Relaxed structures from a DFT study of interstitial W in GeO2 (P3121)

They can include metastable forms and reference structures, such as a clean host or a free molecule. Learned potentials proposed many of the starting structures, and made any amorphous part.

A periodic cell (Ge24O48W, charge +4), relaxed in r2SCAN:
73
Lattice="-4.9875 -8.6387 0 -9.9751 0 0 0 0 -11.3487" pbc="T T T"
O -9.291 -5.169 -11.269
Ge -6.209 -1.896 -11.261
Ge -3.676 -6.291 -11.238
O -4.274 -4.683 -10.887
O -7.133 -8.184 -10.759
O -6.717 -0.292 -10.76
O -10.994 -3.669 -10.553
O -6.431 -3.054 -9.958
O -13.768 -7.279 -9.813
O -8.785 -6.798 -9.63
Ge -9.793 -5.036 -9.488
Ge -5.273 -4.281 -9.469
Ge -7.761 -0.01 -9.357
Ge -7.909 -8.316 -9.101
O -8.846 -1.351 -9.002
O -6.211 -5.682 -8.948
O -3.878 -1.117 -8.921
O -11.233 -5.753 -8.812
O -8.935 -4.16 -8.272
O -4.226 -3.852 -8.128
O -11.724 -8.347 -7.944
O -6.705 -8.207 -7.853
Ge -8.56 -2.516 -7.721
Ge -3.698 -2.282 -7.566
Ge -5.972 -6.637 -7.491
Ge -11.126 -6.802 -7.376
O -6.876 -2.643 -7.234
O -1.993 -2.521 -7.189
O -4.316 -6.894 -6.987
O -9.42 -7.03 -6.865
O -9.386 -2.029 -6.221
O -6.88 -5.995 -6.095
O -4.49 -1.637 -6.128
O -11.815 -5.983 -5.969
Ge -11.08 -2.003 -5.785
Ge -6.21 -1.878 -5.801
Ge -8.505 -6.305 -5.559
Ge -3.566 -6.106 -5.597
O -6.892 -0.311 -5.363
O -4.266 -4.535 -5.234
O -1.648 -0.431 -5.118
O -8.929 -4.738 -4.877
O -11.291 -3.1 -4.367
O -6.507 -2.929 -4.397
O -13.683 -7.095 -4.136
O -8.775 -7.464 -4.043
Ge -5.522 -4.318 -4.013
Ge -12.741 -8.558 -3.89
Ge -10.063 -4.137 -3.719
Ge -2.567 -0.212 -3.661
O -6.328 -5.845 -3.568
O -8.872 -1.138 -3.286
O -3.689 -1.458 -3.173
O -11.444 -8.338 -2.671
Ge -10.077 -7.289 -2.659
O -10.612 -5.568 -2.705
O -4.815 -4.041 -2.407
O -6.56 -8.279 -2.285
O -9.68 -3.432 -2.061
Ge -5.874 -6.584 -2.039
Ge -3.925 -2.643 -1.882
Ge -8.792 -1.837 -1.672
O -2.353 -3.529 -1.583
O -4.272 -6.937 -1.419
O -7.194 -2.401 -1.29
O -9.146 -7.627 -1.238
O -6.837 -5.832 -0.763
W -11.03 -4.465 -0.78
Ge -1.612 -0.999 -0.552
O -9.747 -1.031 -0.452
O -11.913 -5.991 -0.389
O -4.52 -1.86 -0.445
Ge -8.19 -6.693 -0.052

A periodic cell (Ge24O48W, charge +2), relaxed in r2SCAN:
73
Lattice="-4.9875 -8.6387 0 -9.9751 0 0 0 0 -11.3487" pbc="T T T"
O -1.915 -0.106 -11.213
Ge -7.196 -5.206 -11.007
W -10.165 -6.596 -10.568
O -6.431 -0.424 -10.644
O -9.87 -4.9 -10.46
O -3.676 -4.923 -10.502
O -6.096 -3.419 -10.337
O -13.975 -7.745 -10.151
O -8.699 -7.406 -9.874
O -1.428 -2.081 -9.741
Ge -2.616 -0.336 -9.59
Ge -7.809 -0.234 -9.489
Ge -4.917 -4.4 -9.391
O -6.228 -5.643 -9.171
O -8.56 -1.796 -9.225
O -11.357 -6.689 -9.133
O -3.974 -1.296 -8.94
Ge -11.254 -3.852 -8.765
O -6.704 -8.362 -8.192
O -9.64 -3.899 -7.903
O -4.372 -3.851 -7.85
O -7.186 -0.059 -7.823
Ge -6.29 -6.744 -7.698
Ge -8.67 -2.485 -7.588
Ge -3.767 -2.231 -7.453
Ge -11.342 -7.209 -7.374
O -4.609 -6.728 -7.202
O -2.062 -2.539 -7.055
O -7.048 -2.812 -6.954
O -9.653 -7.218 -6.917
O -7.203 -5.982 -6.416
O -12.104 -6.022 -6.323
O -9.481 -1.494 -6.341
O -4.59 -1.566 -6.077
Ge -3.804 -6.111 -5.761
Ge -8.781 -6.283 -5.685
Ge -6.28 -1.888 -5.666
Ge -1.105 -1.825 -5.706
O -6.871 -0.254 -5.325
O -1.841 -0.28 -5.294
O -9.375 -4.703 -5.2
O -4.268 -4.515 -5.198
O -13.951 -7.229 -4.382
O -11.247 -2.864 -4.283
O -8.74 -7.187 -4.158
O -6.333 -2.817 -4.16
Ge -12.83 -8.512 -3.896
Ge -7.68 -8.544 -3.791
Ge -5.23 -4.125 -3.763
Ge -10.252 -4.223 -3.75
O -8.809 -1.25 -3.387
O -6.202 -5.528 -3.296
O -11.35 -5.491 -3.171
O -3.688 -1.228 -3.211
O -11.592 -8.3 -2.646
O -6.497 -8.218 -2.51
O -9.171 -3.861 -2.4
O -4.186 -3.866 -2.359
Ge -5.618 -6.748 -2.18
Ge -11.13 -6.757 -1.988
Ge -8.558 -2.269 -1.972
Ge -3.438 -2.345 -1.881
O -13.89 -7.049 -1.762
O -1.784 -2.645 -1.353
O -6.901 -2.549 -1.412
O -9.635 -6.968 -1.048
O -5.733 -6.092 -0.46
O -9.32 -1.536 -0.549
O -11.912 -6.453 -0.357
O -4.274 -1.733 -0.436
Ge -5.96 -1.957 -0.052
Ge -1.034 -1.649 -0.086
Ge -3.782 -6.483 -0.035

A periodic cell (Ge24O48W, charge +6), relaxed in r2SCAN:
73
Lattice="-4.9875 -8.6387 0 -9.9751 0 0 0 0 -11.3487" pbc="T T T"
O -12.272 -6.734 -11.215
Ge -4.155 -6.546 -11.229
O -1.679 -0.487 -10.855
O -6.737 -0.603 -10.85
O -8.479 -4.511 -10.741
O -4.078 -4.976 -10.478
W -10.795 -7.214 -10.411
Ge -7.584 -5.974 -10.447
Ge -8.467 -0.761 -10.351
O -11.126 -3.214 -10.302
O -14.292 -7.9 -10.066
O -6.194 -3.148 -9.983
O -8.59 -7.395 -9.947
O -10.526 -5.669 -9.641
Ge -9.734 -3.974 -9.58
Ge -2.707 -0.28 -9.454
Ge -5.192 -4.389 -9.267
O -8.876 -2.015 -9.184
O -6.495 -5.709 -8.951
O -3.859 -1.52 -9.039
O -11.339 -7.953 -8.674
O -6.836 -8.413 -8
O -9.345 -4.107 -7.859
O -4.37 -4.01 -7.788
Ge -3.662 -2.412 -7.501
Ge -6.385 -6.839 -7.406
Ge -8.695 -2.522 -7.404
O -4.669 -6.779 -7.15
O -6.976 -2.577 -7.109
O -1.966 -2.542 -7.099
Ge -11.263 -7.447 -6.954
O -9.567 -7.163 -6.649
O -12.128 -6.05 -6.371
O -9.507 -1.501 -6.237
O -4.486 -1.534 -6.209
O -7.162 -6.002 -6.074
Ge -3.832 -6.031 -5.788
Ge -6.125 -1.89 -5.734
Ge -1.214 -1.752 -5.714
O -6.819 -0.146 -5.627
Ge -8.809 -6.101 -5.465
O -4.385 -4.482 -5.19
O -1.89 -0.163 -5.234
O -9.326 -4.49 -5.083
O -13.895 -7.14 -4.391
O -11.381 -2.756 -4.268
O -6.376 -2.755 -4.226
Ge -12.754 -8.388 -4.005
O -8.941 -7.121 -3.846
Ge -7.773 -8.588 -3.737
Ge -5.349 -4.142 -3.744
Ge -10.317 -4.013 -3.675
O -8.672 -1.125 -3.386
O -3.896 -1.215 -3.281
O -6.419 -5.463 -3.222
O -11.143 -5.474 -3.089
O -11.453 -8.253 -2.823
Ge -10.365 -6.923 -2.511
O -4.286 -3.887 -2.36
O -6.788 -8.185 -2.34
O -9.237 -3.676 -2.32
Ge -8.338 -2.215 -2.052
Ge -5.965 -6.674 -2.043
Ge -3.545 -2.351 -1.976
O -1.808 -2.531 -1.674
O -4.268 -6.929 -1.602
O -6.751 -2.619 -1.461
O -9.873 -7.113 -0.795
O -9.258 -1.552 -0.505
O -4.225 -1.728 -0.443
O -6.297 -6.252 -0.267
Ge -11.062 -1.984 -0.193
Ge -5.867 -2.13 -0.018

A periodic cell (Ge24O48W, charge +3, atomic moments summing to 0.8 μB), relaxed in r2SCAN:
73
Lattice="-4.9875 -8.6387 0 -9.9751 0 0 0 0 -11.3487" pbc="T T T"
O -1.926 -0.204 -11.123
Ge -7.244 -5.038 -10.934
O -6.465 -0.356 -10.651
W -10.324 -6.508 -10.582
O -3.706 -4.89 -10.517
O -10.091 -4.771 -10.401
O -6.079 -3.336 -10.307
O -14.051 -7.716 -10.128
O -8.803 -7.265 -9.909
O -11.311 -2.351 -9.767
Ge -2.769 -0.089 -9.591
Ge -7.864 -0.198 -9.508
Ge -4.898 -4.328 -9.371
O -8.552 -1.793 -9.228
O -11.412 -6.647 -9.093
O -6.233 -5.534 -9.116
O -3.906 -1.285 -8.964
Ge -10.912 -3.801 -8.814
O -6.744 -8.264 -8.232
O -9.389 -3.943 -7.904
O -4.161 -3.845 -7.889
O -7.235 -0.057 -7.838
Ge -6.267 -6.676 -7.676
Ge -8.489 -2.445 -7.57
Ge -3.587 -2.22 -7.488
Ge -11.358 -7.25 -7.326
O -4.586 -6.718 -7.204
O -1.866 -2.561 -7.139
O -9.642 -7.223 -6.977
O -6.85 -2.777 -7.015
O -7.196 -5.977 -6.377
O -12.084 -6.037 -6.293
O -9.341 -1.544 -6.297
O -4.405 -1.574 -6.094
Ge -8.782 -6.332 -5.692
Ge -3.787 -6.144 -5.737
Ge -10.961 -1.863 -5.699
Ge -6.093 -1.9 -5.671
O -6.736 -0.273 -5.34
O -1.746 -0.324 -5.305
O -9.402 -4.768 -5.192
O -4.28 -4.564 -5.167
O -13.918 -7.316 -4.414
O -11.228 -2.899 -4.301
O -8.754 -7.29 -4.208
O -6.271 -2.818 -4.177
Ge -12.797 -8.597 -3.955
Ge -7.665 -8.621 -3.834
Ge -10.272 -4.276 -3.746
Ge -5.251 -4.183 -3.738
O -8.785 -1.329 -3.445
O -6.273 -5.557 -3.293
O -3.668 -1.326 -3.296
O -11.426 -5.507 -3.189
O -11.67 -8.335 -2.604
O -6.584 -8.248 -2.47
O -9.224 -3.897 -2.373
O -4.263 -3.903 -2.299
Ge -5.754 -6.753 -2.121
Ge -11.253 -6.762 -1.996
Ge -8.61 -2.294 -1.981
Ge -3.496 -2.369 -1.899
O -14.007 -6.998 -1.736
O -6.974 -2.587 -1.357
O -1.859 -2.701 -1.339
O -9.748 -6.861 -1.027
O -9.395 -1.52 -0.588
O -4.333 -1.635 -0.507
O -5.876 -6.072 -0.401
O -12.018 -6.457 -0.348
Ge -5.997 -1.894 -0.071
Ge -1.083 -1.746 -0.073
Ge -3.907 -6.451 -0.02

A periodic cell (Ge24O48W, charge +5, atomic moments summing to 0.9 μB), relaxed in r2SCAN:
73
Lattice="-4.9875 -8.6387 0 -9.9751 0 0 0 0 -11.3487" pbc="T T T"
Ge -3.921 -6.438 -11.336
O -6.702 -0.561 -10.928
O -1.665 -0.48 -10.824
O -8.658 -4.542 -10.654
O -4.115 -4.871 -10.593
Ge -7.713 -5.99 -10.494
W -10.807 -7.212 -10.374
Ge -8.424 -0.652 -10.352
O -14.192 -7.749 -10.165
O -11.179 -3.184 -10.193
O -6.252 -3.13 -10.005
O -8.652 -7.432 -9.893
Ge -9.927 -4.154 -9.457
Ge -2.704 -0.285 -9.427
O -10.731 -5.739 -9.304
Ge -5.24 -4.394 -9.337
O -8.91 -1.78 -9.135
O -6.529 -5.716 -9.003
O -3.858 -1.522 -9.018
O -11.419 -8.067 -8.661
O -6.787 -8.413 -8.007
O -4.398 -4.03 -7.857
O -9.344 -3.998 -7.811
Ge -6.361 -6.815 -7.455
Ge -3.662 -2.458 -7.51
Ge -8.682 -2.399 -7.464
O -4.644 -6.762 -7.189
O -1.963 -2.572 -7.104
O -6.965 -2.523 -7.144
Ge -11.25 -7.466 -6.984
O -9.55 -7.182 -6.663
O -12.098 -6.078 -6.34
O -4.456 -1.597 -6.19
O -9.499 -1.484 -6.206
O -7.137 -6.03 -6.093
Ge -3.81 -6.072 -5.791
Ge -6.115 -1.899 -5.744
Ge -1.203 -1.784 -5.714
O -6.786 -0.161 -5.6
Ge -8.78 -6.144 -5.465
O -4.364 -4.519 -5.2
O -1.886 -0.208 -5.222
O -9.256 -4.526 -5.054
O -13.892 -7.195 -4.413
O -11.368 -2.809 -4.28
O -6.361 -2.785 -4.25
Ge -12.719 -8.403 -3.986
O -8.911 -7.159 -3.856
Ge -5.338 -4.168 -3.761
Ge -7.751 -8.613 -3.721
Ge -10.297 -4.062 -3.686
O -8.656 -1.135 -3.372
O -6.429 -5.476 -3.262
O -3.859 -1.253 -3.266
O -11.122 -5.532 -3.138
O -11.434 -8.27 -2.789
Ge -10.334 -6.941 -2.453
O -4.271 -3.909 -2.376
O -6.758 -8.2 -2.334
O -9.28 -3.678 -2.293
Ge -6.029 -6.642 -2.009
Ge -3.52 -2.385 -1.957
Ge -8.374 -2.222 -2.026
O -4.31 -6.848 -1.648
O -1.793 -2.55 -1.603
O -6.78 -2.661 -1.471
O -9.727 -7.074 -0.795
O -9.253 -1.535 -0.475
O -4.236 -1.761 -0.445
O -6.457 -6.148 -0.329
O -12.107 -6.55 -0.084
Ge -11.039 -1.996 -0.121
Ge -5.891 -2.131 -0.05

A periodic cell (Ge24O48W, charge +5, atomic moments summing to 1 μB), relaxed in r2SCAN:
73
Lattice="-4.9875 -8.6387 0 -9.9751 0 0 0 0 -11.3487" pbc="T T T"
Ge -6.012 -2.003 -11.285
Ge -13.535 -6.317 -11.175
Ge -10.957 -2.074 -11.207
Ge -8.588 -6.284 -11.087
O -4.288 -4.768 -10.857
O -6.761 -0.46 -10.877
O -1.661 -0.5 -10.819
O -9.188 -4.765 -10.501
O -8.818 -7.566 -9.972
O -13.83 -7.459 -9.881
O -6.327 -3.069 -9.92
O -11.263 -3.062 -9.764
Ge -7.801 -0.189 -9.482
Ge -2.751 -0.248 -9.453
Ge -5.307 -4.417 -9.445
Ge -10.403 -4.486 -9.259
O -6.346 -5.831 -9.154
O -8.869 -1.535 -9.016
O -3.83 -1.546 -8.983
O -11.516 -5.748 -8.816
O -11.856 -8.49 -7.999
O -6.848 -8.403 -8.002
O -4.376 -4.117 -7.965
Ge -6.248 -6.793 -7.663
O -9.334 -4.114 -7.742
Ge -11.337 -6.906 -7.476
Ge -3.71 -2.536 -7.532
Ge -8.671 -2.374 -7.502
O -9.628 -6.899 -7.014
O -2.044 -2.766 -6.973
O -7.041 -2.747 -6.991
O -4.655 -7.053 -6.937
Ge -8.805 -5.456 -6.492
O -7.107 -5.831 -6.427
O -4.5 -1.719 -6.158
O -9.513 -1.673 -6.136
O -12.082 -6.193 -6.028
Ge -3.812 -6.181 -5.7
Ge -6.19 -1.861 -5.732
Ge -1.228 -1.87 -5.71
O -6.905 -0.303 -5.26
O -4.26 -4.584 -5.169
O -1.816 -0.27 -5.207
O -9.12 -4.684 -4.947
O -11.278 -2.799 -4.179
O -6.325 -2.785 -4.201
O -13.944 -7.312 -4.112
O -8.594 -7.067 -3.865
Ge -10.362 -4.208 -3.773
Ge -5.122 -3.96 -3.774
Ge -2.76 -0.038 -3.772
Ge -7.684 -0.044 -3.723
O -6.065 -5.484 -3.27
O -11.394 -5.473 -3.156
O -8.796 -1.258 -3.097
O -3.715 -1.299 -3.101
Ge -5.118 -6.975 -2.724
W -7.924 -5.91 -2.578
O -11.553 -8.193 -2.467
O -6.692 -7.801 -2.524
O -8.977 -4.083 -2.495
O -4.103 -3.916 -2.363
Ge -11.211 -6.604 -1.809
Ge -8.428 -2.428 -1.809
Ge -3.453 -2.405 -1.712
O -14.06 -7.077 -1.379
O -9.447 -6.608 -1.374
O -6.744 -2.684 -1.429
O -1.769 -2.707 -1.323
O -7.226 -5.829 -0.851
O -9.271 -1.972 -0.354
O -4.322 -1.722 -0.354
O -11.836 -6.06 -0.272

A periodic cell (Ge24O48W, charge +4), relaxed in r2SCAN:
73
Lattice="-4.9875 -8.6387 0 -9.9751 0 0 0 0 -11.3487" pbc="T T T"
Ge -3.818 -6.143 -11.303
Ge -1.299 -1.955 -11.345
Ge -6.29 -1.85 -11.336
O -9.457 -4.606 -10.96
O -4.378 -4.529 -10.873
O -7.133 -0.358 -10.923
O -1.818 -0.343 -10.838
O -8.915 -7.186 -9.922
O -13.993 -7.173 -9.85
O -11.287 -2.865 -9.824
O -6.386 -2.784 -9.834
Ge -7.908 -8.556 -9.557
Ge -12.888 -8.465 -9.447
Ge -10.267 -4.253 -9.435
Ge -5.188 -4.026 -9.391
O -6.351 -5.268 -8.871
O -11.298 -5.5 -8.762
O -3.839 -1.186 -8.812
O -8.974 -1.101 -8.519
O -6.653 -8.066 -8.231
O -8.977 -3.971 -8.232
O -11.738 -8.259 -8.148
O -3.975 -3.853 -8.103
Ge -11.043 -6.751 -7.555
Ge -6.185 -6.391 -7.592
Ge -8.176 -2.564 -7.64
Ge -3.303 -2.31 -7.548
Ge -0.511 -0.593 -7.347
O -4.566 -7.015 -7.172
O -6.492 -2.619 -7.21
O -1.553 -2.093 -7.193
O -9.372 -7.076 -7.105
O -11.92 -6.34 -6.062
O -6.966 -6.115 -6.06
O -8.881 -2.21 -5.999
O -4.051 -1.916 -5.995
Ge -13.617 -6.545 -5.719
Ge -8.657 -6.418 -5.63
Ge -5.752 -2.136 -5.641
O -9.397 -4.88 -5.23
O -6.38 -0.578 -5.078
O -4.2 -5.079 -4.989
W -10.119 -1.384 -4.911
O -13.863 -8.089 -4.753
O -1.607 -0.325 -4.68
O -6.269 -3.26 -4.396
O -10.957 -2.883 -4.322
O -8.949 -7.454 -4.24
Ge -10.295 -4.498 -3.786
Ge -7.502 -0.189 -3.817
Ge -5.326 -4.582 -3.714
Ge -2.982 -0.059 -3.51
O -8.82 -1.441 -3.375
O -6.424 -5.882 -3.282
O -11.516 -5.623 -3.243
O -3.944 -1.489 -3.239
O -9.26 -4.102 -2.411
O -11.936 -8.233 -2.306
O -4.427 -4.101 -2.275
O -7.022 -8.338 -2.08
Ge -6.285 -6.766 -1.753
Ge -11.296 -6.649 -1.802
Ge -8.747 -2.55 -1.813
Ge -3.827 -2.523 -1.794
O -9.606 -6.925 -1.4
O -7.049 -2.574 -1.426
O -4.587 -6.936 -1.33
O -2.139 -2.736 -1.325
O -9.623 -1.692 -0.581
O -4.607 -1.659 -0.453
O -12.085 -6.021 -0.372
O -7.082 -5.942 -0.42
Ge -8.776 -6.169 -0.035

A periodic cell (Ge24O48W, charge +4), relaxed in r2SCAN:
73
Lattice="-4.9875 -8.6387 0 -9.9751 0 0 0 0 -11.3487" pbc="T T T"
Ge -3.627 -6.263 -11.297
Ge -8.591 -6.146 -11.291
Ge -1.41 -2.018 -11.248
Ge -6.272 -1.868 -11.203
O -9.334 -4.596 -10.955
O -4.261 -4.665 -10.903
O -7.132 -0.396 -10.919
O -1.951 -0.393 -10.892
O -6.402 -3.079 -9.97
O -13.878 -7.266 -9.879
O -8.665 -7.162 -9.872
O -11.469 -3.073 -9.858
Ge -10.316 -4.356 -9.483
Ge -5.245 -4.332 -9.461
Ge -12.899 -8.636 -9.36
Ge -7.767 -8.602 -9.375
O -11.201 -5.83 -9.107
O -6.239 -5.708 -9.011
O -8.92 -1.346 -8.875
O -3.849 -1.27 -8.867
O -11.647 -8.414 -8.136
O -6.579 -8.362 -8.1
O -9.293 -4.046 -8.086
O -4.267 -3.956 -8.047
Ge -10.886 -6.875 -7.72
Ge -5.959 -6.784 -7.64
Ge -8.678 -2.492 -7.557
Ge -3.623 -2.401 -7.523
O -9.223 -7.172 -7.203
O -4.264 -7.016 -7.165
O -6.981 -2.755 -7.1
O -1.968 -2.707 -7.016
O -11.619 -6.164 -6.274
O -6.731 -6.2 -6.162
O -9.396 -1.897 -6.052
O -4.479 -1.792 -6.077
Ge -13.34 -6.175 -5.938
Ge -8.427 -6.448 -5.81
Ge -6.184 -1.936 -5.795
Ge -11.092 -2.053 -5.632
O -8.961 -4.82 -5.31
O -3.699 -4.627 -5.16
O -6.832 -0.432 -5.203
O -1.749 -0.507 -5.104
O -8.734 -7.338 -4.299
O -13.453 -6.99 -4.269
O -6.513 -3.076 -4.285
O -11.146 -3.17 -4.21
Ge -9.978 -4.458 -3.963
Ge -12.706 -8.528 -3.795
Ge -2.825 -0.1 -3.788
Ge -3.191 -4.96 -3.438
O -3.921 -1.398 -3.284
O -11.053 -5.663 -3.228
O -6.337 -5.673 -3.221
O -8.957 -1.039 -3.238
W -6.632 -3.95 -2.77
O -8.741 -3.814 -2.706
O -11.626 -8.335 -2.413
O -6.82 -8.402 -2.336
O -4.993 -3.609 -2.108
Ge -8.876 -2.134 -1.891
Ge -6.171 -6.891 -1.796
Ge -11 -6.813 -1.805
Ge -3.846 -2.193 -1.731
O -4.488 -6.973 -1.365
O -7.162 -2.548 -1.381
O -9.339 -6.98 -1.326
O -2.247 -2.736 -1.302
O -7.033 -5.7 -0.76
O -11.971 -6.029 -0.574
O -9.712 -1.811 -0.448
O -4.667 -1.43 -0.399

A periodic cell (Ge24O48W, charge +3, atomic moments summing to 0.9 μB), relaxed in r2SCAN:
73
Lattice="-4.9875 -8.6387 0 -9.9751 0 0 0 0 -11.3487" pbc="T T T"
Ge -6.239 -1.826 -11.344
Ge -13.589 -6.547 -11.2
Ge -10.847 -1.861 -11.081
O -4.11 -4.808 -11.002
O -9.464 -4.676 -10.969
O -1.896 -0.357 -10.835
O -6.883 -0.298 -10.782
O -6.16 -2.962 -10.018
O -8.675 -7.113 -9.934
O -11.315 -3.007 -9.851
O -13.744 -7.339 -9.67
Ge -5.081 -4.26 -9.552
Ge -10.296 -4.405 -9.421
Ge -7.757 -8.461 -9.294
Ge -7.765 -0.11 -9.247
O -6.056 -5.634 -9.063
O -11.335 -5.767 -9.024
O -8.86 -1.433 -8.897
O -3.812 -1.152 -8.848
O -4.018 -3.884 -8.21
O -6.589 -8.17 -8.039
O -9.244 -4.079 -8.049
O -11.651 -8.398 -7.931
Ge -11.042 -6.779 -7.591
Ge -5.931 -6.596 -7.583
Ge -8.662 -2.509 -7.482
Ge -3.568 -2.318 -7.525
O -9.315 -6.899 -7.249
O -6.949 -2.712 -7.125
O -4.323 -6.997 -7.008
O -1.894 -2.436 -7.006
O -6.862 -5.828 -6.27
O -11.754 -6.076 -6.133
O -4.453 -1.857 -6.079
O -9.371 -1.749 -6.063
Ge -8.576 -6.078 -5.876
Ge -6.147 -2.088 -5.683
Ge -13.419 -6.327 -5.638
Ge -1.085 -1.83 -5.56
O -9.217 -4.541 -5.296
O -4.167 -4.772 -5.189
O -6.738 -0.529 -5.138
O -1.481 -0.169 -5.091
O -8.842 -7.141 -4.475
O -6.397 -3.23 -4.322
O -13.6 -7.281 -4.162
O -11.283 -2.942 -4.192
Ge -5.516 -4.712 -4.079
Ge -7.524 -8.124 -3.884
Ge -10.175 -4.266 -3.842
Ge -7.717 -0.101 -3.755
O -6.427 -6.204 -3.629
O -11.218 -5.587 -3.239
O -8.875 -1.298 -3.19
O -3.522 -0.853 -3.103
O -11.622 -8.384 -2.381
O -9.186 -3.982 -2.39
O -4.873 -4.85 -2.343
O -6.891 -7.99 -2.149
Ge -11.013 -6.806 -1.977
Ge -5.942 -6.401 -1.853
Ge -8.574 -2.419 -1.868
Ge -3.187 -4.234 -1.64
O -6.865 -2.557 -1.455
O -9.397 -7.153 -1.278
W -3.12 -0.705 -1.301
O -1.877 -2.107 -1.227
O -4.613 -7.294 -1.084
O -12.126 -6.015 -0.77
O -6.981 -5.636 -0.634
O -4.557 -1.396 -0.458
O -9.215 -1.774 -0.326
Ge -8.554 -6.114 -0.033

A periodic cell (Ge24O48W, charge +2), relaxed in r2SCAN:
73
Lattice="-4.9875 -8.6387 0 -9.9751 0 0 0 0 -11.3487" pbc="T T T"
Ge -8.518 -6.283 -11.305
Ge -6.2 -1.893 -11.275
O -4.299 -4.592 -11.044
O -9.079 -4.634 -10.921
O -1.981 -0.371 -10.839
O -6.784 -0.298 -10.775
O -13.781 -7.032 -9.961
O -6.294 -2.961 -9.875
O -11.182 -2.931 -9.92
O -8.767 -7.225 -9.842
Ge -12.858 -8.424 -9.498
Ge -5.181 -4.3 -9.542
Ge -9.965 -4.201 -9.488
Ge -3.022 -0.128 -9.346
O -8.985 -1.051 -8.998
O -6.254 -5.55 -8.926
O -11.077 -5.451 -8.935
Ge -2.712 -2.5 -8.564
O -3.888 -3.846 -8.397
O -4.655 -0.528 -8.406
O -6.849 -8.303 -8.056
O -8.939 -3.748 -8.124
O -11.972 -7.941 -7.98
Ge -6.2 -6.74 -7.628
Ge -8.673 -2.087 -7.612
Ge -11.261 -6.362 -7.483
O -6.904 -1.904 -7.292
O -1.666 -2.823 -7.159
O -4.546 -6.903 -7.038
W -5.616 -0.648 -6.846
O -9.819 -7.189 -6.731
O -7.116 -6.065 -6.25
O -12.142 -5.662 -6.162
Ge -5.773 -3.636 -6.17
O -4.601 -1.914 -6.139
O -9.409 -1.561 -6.119
Ge -1.127 -1.952 -5.722
Ge -3.74 -6.258 -5.61
Ge -8.679 -6.38 -5.526
O -1.968 -0.473 -5.259
O -6.525 -0.08 -5.289
O -9.347 -4.789 -5.237
O -4.489 -4.758 -5.024
O -6.464 -3.247 -4.484
O -13.735 -7.363 -4.265
O -11.268 -2.95 -4.279
O -8.796 -7.424 -4.132
Ge -12.565 -8.621 -3.845
Ge -10.267 -4.308 -3.792
Ge -2.779 -0.165 -3.712
Ge -5.515 -4.373 -3.536
O -8.613 -1.335 -3.409
O -11.253 -5.676 -3.3
O -6.406 -5.845 -3.216
O -3.873 -1.44 -3.21
O -6.664 -8.504 -2.357
O -11.598 -8.297 -2.409
O -9.229 -3.906 -2.424
O -4.397 -4.004 -2.249
Ge -8.617 -2.325 -1.953
Ge -11.011 -6.716 -1.89
Ge -6.1 -6.912 -1.838
Ge -3.731 -2.44 -1.767
O -4.386 -7.036 -1.45
O -9.35 -6.946 -1.363
O -6.975 -2.585 -1.353
O -2.059 -2.747 -1.293
O -9.508 -1.619 -0.577
O -11.876 -6.009 -0.518
O -6.829 -6.161 -0.421
O -4.499 -1.681 -0.359
Ge -3.609 -6.146 -0.143
Ge -1.198 -1.829 -0.067

A periodic cell (Ge24O48W, charge +4), relaxed in r2SCAN:
73
Lattice="-4.9875 -8.6387 0 -9.9751 0 0 0 0 -11.3487" pbc="T T T"
Ge -6.18 -1.913 -11.318
O -4.328 -4.573 -11.049
O -9.215 -4.52 -10.961
O -1.749 -0.222 -10.932
O -6.773 -0.321 -10.813
O -8.833 -7.116 -9.863
O -13.667 -6.979 -9.896
O -6.276 -2.917 -9.858
O -11.358 -2.847 -9.869
Ge -5.217 -4.296 -9.559
Ge -12.825 -8.451 -9.537
Ge -7.755 -8.46 -9.545
Ge -10.037 -4.085 -9.494
O -3.681 -1.258 -9.02
O -6.24 -5.555 -8.896
O -11.121 -5.353 -8.908
O -9.016 -0.966 -8.94
Ge -2.761 -2.667 -8.508
O -3.911 -3.97 -8.353
O -8.96 -3.674 -8.165
O -6.754 -8.252 -8.106
O -11.717 -8.025 -8.077
Ge -6.077 -6.73 -7.598
Ge -8.746 -2.031 -7.574
Ge -11.19 -6.361 -7.524
O -1.627 -2.693 -7.195
O -6.986 -1.792 -7.161
O -4.437 -6.971 -7.016
O -9.789 -7.302 -6.752
W -5.86 -0.492 -6.532
O -7.05 -6.052 -6.25
O -4.572 -1.617 -6.271
Ge -5.84 -3.693 -6.21
O -12.059 -5.798 -6.13
O -9.419 -1.572 -6.038
Ge -1.142 -1.927 -5.66
Ge -3.699 -6.268 -5.576
Ge -8.61 -6.41 -5.529
O -9.372 -4.851 -5.317
O -1.926 -0.425 -5.217
O -4.512 -4.77 -5.09
O -6.621 -0.156 -4.99
O -6.458 -3.263 -4.533
O -11.329 -3.041 -4.322
O -8.827 -7.446 -4.152
O -13.825 -7.332 -4.199
Ge -10.293 -4.383 -3.855
Ge -2.783 -0.156 -3.684
Ge -12.801 -8.601 -3.565
Ge -5.522 -4.4 -3.566
O -11.287 -5.75 -3.365
O -3.853 -1.487 -3.303
O -8.788 -1.367 -3.271
O -6.429 -5.851 -3.209
O -9.247 -4.019 -2.475
O -6.719 -8.478 -2.299
O -4.374 -4.052 -2.302
O -11.717 -8.283 -2.244
Ge -11.065 -6.677 -1.878
Ge -8.662 -2.473 -1.885
Ge -6.155 -6.88 -1.787
Ge -3.746 -2.469 -1.844
O -4.45 -7.061 -1.362
O -9.401 -6.917 -1.371
O -6.99 -2.662 -1.358
O -2.073 -2.733 -1.326
O -11.905 -5.904 -0.532
O -9.5 -1.787 -0.47
O -4.514 -1.663 -0.476
O -6.91 -6.078 -0.401
Ge -3.617 -6.127 -0.117
Ge -1.233 -1.805 -0.117
Ge -8.618 -6.148 -0.005
